Monoclinic CoIrNi2Si8 from first principles

This crystal was built from CoNiSi4 (R-3m; itself made from NiSi2 by substitution) by replacing 50% of the Co by Ir in an ordered pattern.

How was it computed?
The geometry is from LDA (VASP, 450 eV cutoff) under symmetry constraints. Values from the machine-learned potential PET-OMat-S follow a separate relaxation.

Computing times, on virtual CPUs of a shared server
Method | k-points | One run
LDA (VASP) | 8×5×8 | 3.8 min on 2 CPUs
r2SCAN (VASP) | 8×5×8 | 4.5 min on 12 CPUs
PET-OMat-S | n/a | under 1 s on 1 CPU
One run is the wall time to compute the 12-atom cell from scratch, at fixed geometry with those k-points, plus any analysis of its bands, orbitals and charges, which differs between methods.

The density of states is a broadened average over interpolated bands, and can be 20% or more from the value at the Fermi level itself. The properties listed below are for a state with no moment on Co or Ni.

Where are the atoms?
Monoclinic, C2/m (No. 12), with a = 12.678 Å, b = 3.806 Å, c = 6.675 Å, β = 99.4°
Si 4i (0.3167, 0, 0.439), 4i (0.1939, 0, 0.066), 4i (0.5663, 0, 0.206), 4i (0.0614, 0, 0.673)
Ir 2a (0, 0, 0)
Co 2d (0, 1/2, 1/2)
Ni 4i (0.2474, 0, 0.743)

What does the calculation predict?
Property | LDA | PET-OMat-S
Formation energy (eV/atom) | −0.539 | −0.419
Volume per atom (Å³) | 13.24 | 13.74
Bulk modulus (GPa) | n/a | 162
Density of states within 0.4 eV of E_F (states/eV per atom) | 0.21 | n/a

It has no band gap in LDA. The tight-binding model GFN1-xTB disagrees on the volume per atom, giving 15.03 Å³.

What is known of its stability?
At 0 K, PET-OMat-S finds no imaginary vibration in a supercell of 24 atoms.